Relaxed structures: Ga4BP4Sb

Hydrostatic pressure was applied to Ga4BP4Sb. The atoms and the lattice relaxed at each pressure.

Ga4BP4Sb (R3m), relaxed in OFR2 (VASP):
{"group": "R3m", "cell": {"a": 3.819, "c": 47.291}, "sites": [["B", "3a", 0, 0, 0.5959], ["Ga", "3a", 0, 0, 0.0023], ["Ga", "3a", 0, 0, 0.2011], ["Ga", "3a", 0, 0, 0.4014], ["Ga", "3a", 0, 0, 0.8013], ["P", "3a", 0, 0, 0.0512], ["P", "3a", 0, 0, 0.2508], ["P", "3a", 0, 0, 0.451], ["P", "3a", 0, 0, 0.8509], ["Sb", "3a", 0, 0, 0.6441]]}

Ga4BP4Sb (R3m), relaxed in r2SCAN+SOC (our DFT code):
{"group": "R3m", "cell": {"a": 3.831, "c": 47.402}, "sites": [["B", "3a", 0, 0, 0.4038], ["Ga", "3a", 0, 0, 0.1987], ["Ga", "3a", 0, 0, 0.5986], ["Ga", "3a", 0, 0, 0.7989], ["Ga", "3a", 0, 0, 0.9979], ["P", "3a", 0, 0, 0.1491], ["P", "3a", 0, 0, 0.549], ["P", "3a", 0, 0, 0.7492], ["P", "3a", 0, 0, 0.9489], ["Sb", "3a", 0, 0, 0.3559]]}

Ga4BP4Sb (R3m), relaxed in HSE06 (our DFT code):
{"group": "R3m", "cell": {"a": 3.833, "c": 47.481}, "sites": [["B", "3a", 0, 0, 0.4036], ["Ga", "3a", 0, 0, 0.1987], ["Ga", "3a", 0, 0, 0.5988], ["Ga", "3a", 0, 0, 0.7987], ["Ga", "3a", 0, 0, 0.9981], ["P", "3a", 0, 0, 0.149], ["P", "3a", 0, 0, 0.5491], ["P", "3a", 0, 0, 0.749], ["P", "3a", 0, 0, 0.9491], ["Sb", "3a", 0, 0, 0.356]]}

Ga4BP4Sb (R3m), relaxed in HSE12s (our DFT code):
{"group": "R3m", "cell": {"a": 3.83, "c": 47.444}, "sites": [["B", "3a", 0, 0, 0.5964], ["Ga", "3a", 0, 0, 0.0019], ["Ga", "3a", 0, 0, 0.2012], ["Ga", "3a", 0, 0, 0.4012], ["Ga", "3a", 0, 0, 0.8013], ["P", "3a", 0, 0, 0.051], ["P", "3a", 0, 0, 0.251], ["P", "3a", 0, 0, 0.4509], ["P", "3a", 0, 0, 0.851], ["Sb", "3a", 0, 0, 0.644]]}

Ga4BP4Sb (R3m), at 3 GPa, relaxed in r2SCAN (our DFT code):
{"group": "R3m", "cell": {"a": 3.783, "c": 46.991}, "sites": [["B", "3a", 0, 0, 0.5959], ["Ga", "3a", 0, 0, 0.0023], ["Ga", "3a", 0, 0, 0.2012], ["Ga", "3a", 0, 0, 0.4015], ["Ga", "3a", 0, 0, 0.8014], ["P", "3a", 0, 0, 0.0512], ["P", "3a", 0, 0, 0.2508], ["P", "3a", 0, 0, 0.451], ["P", "3a", 0, 0, 0.8509], ["Sb", "3a", 0, 0, 0.6439]]}

Ga4BP4Sb (R3m), at 3 GPa, relaxed in PBEsol (our DFT code):
{"group": "R3m", "cell": {"a": 3.751, "c": 47.062}, "sites": [["B", "3a", 0, 0, 0.595], ["Ga", "3a", 0, 0, 0.0026], ["Ga", "3a", 0, 0, 0.2015], ["Ga", "3a", 0, 0, 0.4019], ["Ga", "3a", 0, 0, 0.8017], ["P", "3a", 0, 0, 0.0513], ["P", "3a", 0, 0, 0.251], ["P", "3a", 0, 0, 0.4511], ["P", "3a", 0, 0, 0.851], ["Sb", "3a", 0, 0, 0.6429]]}

Ga4BP4Sb (R3m), at 3 GPa, relaxed in r2SCAN+SOC (our DFT code):
{"group": "R3m", "cell": {"a": 3.783, "c": 46.991}, "sites": [["B", "3a", 0, 0, 0.5958], ["Ga", "3a", 0, 0, 0.0023], ["Ga", "3a", 0, 0, 0.2012], ["Ga", "3a", 0, 0, 0.4015], ["Ga", "3a", 0, 0, 0.8014], ["P", "3a", 0, 0, 0.0512], ["P", "3a", 0, 0, 0.2508], ["P", "3a", 0, 0, 0.451], ["P", "3a", 0, 0, 0.8509], ["Sb", "3a", 0, 0, 0.6438]]}

Ga4BP4Sb (R3m), at 3 GPa, relaxed in HSE06 (our DFT code):
{"group": "R3m", "cell": {"a": 3.787, "c": 47.062}, "sites": [["B", "3a", 0, 0, 0.4039], ["Ga", "3a", 0, 0, 0.1986], ["Ga", "3a", 0, 0, 0.5986], ["Ga", "3a", 0, 0, 0.7987], ["Ga", "3a", 0, 0, 0.998], ["P", "3a", 0, 0, 0.149], ["P", "3a", 0, 0, 0.549], ["P", "3a", 0, 0, 0.749], ["P", "3a", 0, 0, 0.949], ["Sb", "3a", 0, 0, 0.3562]]}

Ga4BP4Sb (R3m), at 3 GPa, relaxed in HSE12s (our DFT code):
{"group": "R3m", "cell": {"a": 3.785, "c": 47.042}, "sites": [["B", "3a", 0, 0, 0.5961], ["Ga", "3a", 0, 0, 0.0021], ["Ga", "3a", 0, 0, 0.2013], ["Ga", "3a", 0, 0, 0.4014], ["Ga", "3a", 0, 0, 0.8014], ["P", "3a", 0, 0, 0.051], ["P", "3a", 0, 0, 0.251], ["P", "3a", 0, 0, 0.451], ["P", "3a", 0, 0, 0.851], ["Sb", "3a", 0, 0, 0.6438]]}

Ga4BP4Sb (R3m), at 3 GPa, relaxed in LDA (CP2K):
{"group": "R3m", "cell": {"a": 3.736, "c": 46.678}, "sites": [["B", "3a", 0, 0, 0.5953], ["Ga", "3a", 0, 0, 0.0024], ["Ga", "3a", 0, 0, 0.2014], ["Ga", "3a", 0, 0, 0.4017], ["Ga", "3a", 0, 0, 0.8016], ["P", "3a", 0, 0, 0.0511], ["P", "3a", 0, 0, 0.251], ["P", "3a", 0, 0, 0.4511], ["P", "3a", 0, 0, 0.851], ["Sb", "3a", 0, 0, 0.6433]]}

Ga4BP4Sb (R3m), at 6 GPa, relaxed in r2SCAN (our DFT code):
{"group": "R3m", "cell": {"a": 3.74, "c": 46.649}, "sites": [["B", "3a", 0, 0, 0.4045], ["Ga", "3a", 0, 0, 0.1985], ["Ga", "3a", 0, 0, 0.5984], ["Ga", "3a", 0, 0, 0.7987], ["Ga", "3a", 0, 0, 0.9975], ["P", "3a", 0, 0, 0.1491], ["P", "3a", 0, 0, 0.5489], ["P", "3a", 0, 0, 0.7492], ["P", "3a", 0, 0, 0.9488], ["Sb", "3a", 0, 0, 0.3564]]}

Ga4BP4Sb (R3m), at 6 GPa, relaxed in PBEsol (our DFT code):
{"group": "R3m", "cell": {"a": 3.707, "c": 46.74}, "sites": [["B", "3a", 0, 0, 0.5947], ["Ga", "3a", 0, 0, 0.0028], ["Ga", "3a", 0, 0, 0.2016], ["Ga", "3a", 0, 0, 0.4021], ["Ga", "3a", 0, 0, 0.8019], ["P", "3a", 0, 0, 0.0513], ["P", "3a", 0, 0, 0.251], ["P", "3a", 0, 0, 0.4511], ["P", "3a", 0, 0, 0.851], ["Sb", "3a", 0, 0, 0.6426]]}

Ga4BP4Sb (R3m), at 6 GPa, relaxed in r2SCAN+SOC (our DFT code):
{"group": "R3m", "cell": {"a": 3.739, "c": 46.656}, "sites": [["B", "3a", 0, 0, 0.5955], ["Ga", "3a", 0, 0, 0.0025], ["Ga", "3a", 0, 0, 0.2013], ["Ga", "3a", 0, 0, 0.4017], ["Ga", "3a", 0, 0, 0.8015], ["P", "3a", 0, 0, 0.0512], ["P", "3a", 0, 0, 0.2508], ["P", "3a", 0, 0, 0.4511], ["P", "3a", 0, 0, 0.8509], ["Sb", "3a", 0, 0, 0.6435]]}

Ga4BP4Sb (R3m), at 6 GPa, relaxed in HSE06 (our DFT code):
{"group": "R3m", "cell": {"a": 3.745, "c": 46.716}, "sites": [["B", "3a", 0, 0, 0.4042], ["Ga", "3a", 0, 0, 0.1985], ["Ga", "3a", 0, 0, 0.5985], ["Ga", "3a", 0, 0, 0.7986], ["Ga", "3a", 0, 0, 0.9978], ["P", "3a", 0, 0, 0.149], ["P", "3a", 0, 0, 0.549], ["P", "3a", 0, 0, 0.7489], ["P", "3a", 0, 0, 0.949], ["Sb", "3a", 0, 0, 0.3565]]}

Ga4BP4Sb (R3m), at 6 GPa, relaxed in HSE12s (our DFT code):
{"group": "R3m", "cell": {"a": 3.744, "c": 46.703}, "sites": [["B", "3a", 0, 0, 0.4042], ["Ga", "3a", 0, 0, 0.1985], ["Ga", "3a", 0, 0, 0.5985], ["Ga", "3a", 0, 0, 0.7986], ["Ga", "3a", 0, 0, 0.9978], ["P", "3a", 0, 0, 0.149], ["P", "3a", 0, 0, 0.549], ["P", "3a", 0, 0, 0.749], ["P", "3a", 0, 0, 0.949], ["Sb", "3a", 0, 0, 0.3565]]}

Ga4BP4Sb (R3m), at 6 GPa, relaxed in LDA (CP2K):
{"group": "R3m", "cell": {"a": 3.693, "c": 46.387}, "sites": [["B", "3a", 0, 0, 0.4051], ["Ga", "3a", 0, 0, 0.1982], ["Ga", "3a", 0, 0, 0.5981], ["Ga", "3a", 0, 0, 0.7985], ["Ga", "3a", 0, 0, 0.9974], ["P", "3a", 0, 0, 0.149], ["P", "3a", 0, 0, 0.5489], ["P", "3a", 0, 0, 0.749], ["P", "3a", 0, 0, 0.9488], ["Sb", "3a", 0, 0, 0.3571]]}

Ga4BP4Sb (R3m), at 9 GPa, relaxed in r2SCAN (our DFT code):
{"group": "R3m", "cell": {"a": 3.701, "c": 46.37}, "sites": [["B", "3a", 0, 0, 0.4049], ["Ga", "3a", 0, 0, 0.1983], ["Ga", "3a", 0, 0, 0.5982], ["Ga", "3a", 0, 0, 0.7986], ["Ga", "3a", 0, 0, 0.9973], ["P", "3a", 0, 0, 0.1491], ["P", "3a", 0, 0, 0.5489], ["P", "3a", 0, 0, 0.7492], ["P", "3a", 0, 0, 0.9487], ["Sb", "3a", 0, 0, 0.3568]]}

Ga4BP4Sb (R3m), at 9 GPa, relaxed in PBEsol (our DFT code):
{"group": "R3m", "cell": {"a": 3.67, "c": 46.439}, "sites": [["B", "3a", 0, 0, 0.5945], ["Ga", "3a", 0, 0, 0.0029], ["Ga", "3a", 0, 0, 0.2017], ["Ga", "3a", 0, 0, 0.4022], ["Ga", "3a", 0, 0, 0.802], ["P", "3a", 0, 0, 0.0513], ["P", "3a", 0, 0, 0.251], ["P", "3a", 0, 0, 0.4511], ["P", "3a", 0, 0, 0.851], ["Sb", "3a", 0, 0, 0.6425]]}

Ga4BP4Sb (R3m), at 9 GPa, relaxed in r2SCAN+SOC (our DFT code):
{"group": "R3m", "cell": {"a": 3.7, "c": 46.379}, "sites": [["B", "3a", 0, 0, 0.4049], ["Ga", "3a", 0, 0, 0.1983], ["Ga", "3a", 0, 0, 0.5981], ["Ga", "3a", 0, 0, 0.7986], ["Ga", "3a", 0, 0, 0.9973], ["P", "3a", 0, 0, 0.1491], ["P", "3a", 0, 0, 0.5489], ["P", "3a", 0, 0, 0.7492], ["P", "3a", 0, 0, 0.9487], ["Sb", "3a", 0, 0, 0.3568]]}

Ga4BP4Sb (R3m), at 9 GPa, relaxed in HSE06 (our DFT code):
{"group": "R3m", "cell": {"a": 3.708, "c": 46.411}, "sites": [["B", "3a", 0, 0, 0.4045], ["Ga", "3a", 0, 0, 0.1984], ["Ga", "3a", 0, 0, 0.5984], ["Ga", "3a", 0, 0, 0.7985], ["Ga", "3a", 0, 0, 0.9977], ["P", "3a", 0, 0, 0.149], ["P", "3a", 0, 0, 0.549], ["P", "3a", 0, 0, 0.7489], ["P", "3a", 0, 0, 0.9489], ["Sb", "3a", 0, 0, 0.3567]]}

Ga4BP4Sb (R3m), at 9 GPa, relaxed in HSE12s (our DFT code):
{"group": "R3m", "cell": {"a": 3.707, "c": 46.4}, "sites": [["B", "3a", 0, 0, 0.4044], ["Ga", "3a", 0, 0, 0.1984], ["Ga", "3a", 0, 0, 0.5984], ["Ga", "3a", 0, 0, 0.7985], ["Ga", "3a", 0, 0, 0.9976], ["P", "3a", 0, 0, 0.149], ["P", "3a", 0, 0, 0.549], ["P", "3a", 0, 0, 0.749], ["P", "3a", 0, 0, 0.9489], ["Sb", "3a", 0, 0, 0.3567]]}

Ga4BP4Sb (R3m), at 9 GPa, relaxed in LDA (CP2K):
{"group": "R3m", "cell": {"a": 3.655, "c": 46.121}, "sites": [["B", "3a", 0, 0, 0.4053], ["Ga", "3a", 0, 0, 0.1981], ["Ga", "3a", 0, 0, 0.598], ["Ga", "3a", 0, 0, 0.7984], ["Ga", "3a", 0, 0, 0.9972], ["P", "3a", 0, 0, 0.149], ["P", "3a", 0, 0, 0.5489], ["P", "3a", 0, 0, 0.749], ["P", "3a", 0, 0, 0.9488], ["Sb", "3a", 0, 0, 0.3573]]}

Ga4BP4Sb (R3m), at 12 GPa, relaxed in r2SCAN (our DFT code):
{"group": "R3m", "cell": {"a": 3.664, "c": 46.139}, "sites": [["B", "3a", 0, 0, 0.4053], ["Ga", "3a", 0, 0, 0.1982], ["Ga", "3a", 0, 0, 0.598], ["Ga", "3a", 0, 0, 0.7985], ["Ga", "3a", 0, 0, 0.9971], ["P", "3a", 0, 0, 0.1491], ["P", "3a", 0, 0, 0.5489], ["P", "3a", 0, 0, 0.7491], ["P", "3a", 0, 0, 0.9487], ["Sb", "3a", 0, 0, 0.3571]]}

Ga4BP4Sb (R3m), at 12 GPa, relaxed in PBEsol (our DFT code):
{"group": "R3m", "cell": {"a": 3.636, "c": 46.178}, "sites": [["B", "3a", 0, 0, 0.5943], ["Ga", "3a", 0, 0, 0.003], ["Ga", "3a", 0, 0, 0.2018], ["Ga", "3a", 0, 0, 0.4022], ["Ga", "3a", 0, 0, 0.8021], ["P", "3a", 0, 0, 0.0512], ["P", "3a", 0, 0, 0.251], ["P", "3a", 0, 0, 0.4511], ["P", "3a", 0, 0, 0.851], ["Sb", "3a", 0, 0, 0.6423]]}

Ga4BP4Sb (R3m), at 12 GPa, relaxed in OFR2 (VASP):
{"group": "R3m", "cell": {"a": 3.644, "c": 46.043}, "sites": [["B", "3a", 0, 0, 0.5943], ["Ga", "3a", 0, 0, 0.003], ["Ga", "3a", 0, 0, 0.2015], ["Ga", "3a", 0, 0, 0.4022], ["Ga", "3a", 0, 0, 0.802], ["P", "3a", 0, 0, 0.0514], ["P", "3a", 0, 0, 0.2508], ["P", "3a", 0, 0, 0.4512], ["P", "3a", 0, 0, 0.8509], ["Sb", "3a", 0, 0, 0.6427]]}

Ga4BP4Sb (R3m), at 12 GPa, relaxed in r2SCAN+SOC (our DFT code):
{"group": "R3m", "cell": {"a": 3.663, "c": 46.147}, "sites": [["B", "3a", 0, 0, 0.4053], ["Ga", "3a", 0, 0, 0.1982], ["Ga", "3a", 0, 0, 0.598], ["Ga", "3a", 0, 0, 0.7985], ["Ga", "3a", 0, 0, 0.9971], ["P", "3a", 0, 0, 0.1491], ["P", "3a", 0, 0, 0.5489], ["P", "3a", 0, 0, 0.7492], ["P", "3a", 0, 0, 0.9487], ["Sb", "3a", 0, 0, 0.3572]]}

Ga4BP4Sb (R3m), at 12 GPa, relaxed in HSE06 (our DFT code):
{"group": "R3m", "cell": {"a": 3.674, "c": 46.147}, "sites": [["B", "3a", 0, 0, 0.4047], ["Ga", "3a", 0, 0, 0.1983], ["Ga", "3a", 0, 0, 0.5983], ["Ga", "3a", 0, 0, 0.7984], ["Ga", "3a", 0, 0, 0.9975], ["P", "3a", 0, 0, 0.149], ["P", "3a", 0, 0, 0.549], ["P", "3a", 0, 0, 0.7489], ["P", "3a", 0, 0, 0.9489], ["Sb", "3a", 0, 0, 0.357]]}

Ga4BP4Sb (R3m), at 12 GPa, relaxed in HSE12s (our DFT code):
{"group": "R3m", "cell": {"a": 3.673, "c": 46.154}, "sites": [["B", "3a", 0, 0, 0.5953], ["Ga", "3a", 0, 0, 0.0025], ["Ga", "3a", 0, 0, 0.2016], ["Ga", "3a", 0, 0, 0.4018], ["Ga", "3a", 0, 0, 0.8017], ["P", "3a", 0, 0, 0.0511], ["P", "3a", 0, 0, 0.2511], ["P", "3a", 0, 0, 0.451], ["P", "3a", 0, 0, 0.851], ["Sb", "3a", 0, 0, 0.643]]}

Ga4BP4Sb (R3m), at 12 GPa, relaxed in LDA (CP2K):
{"group": "R3m", "cell": {"a": 3.623, "c": 45.867}, "sites": [["B", "3a", 0, 0, 0.5945], ["Ga", "3a", 0, 0, 0.0029], ["Ga", "3a", 0, 0, 0.2017], ["Ga", "3a", 0, 0, 0.4021], ["Ga", "3a", 0, 0, 0.802], ["P", "3a", 0, 0, 0.0512], ["P", "3a", 0, 0, 0.251], ["P", "3a", 0, 0, 0.4511], ["P", "3a", 0, 0, 0.851], ["Sb", "3a", 0, 0, 0.6425]]}
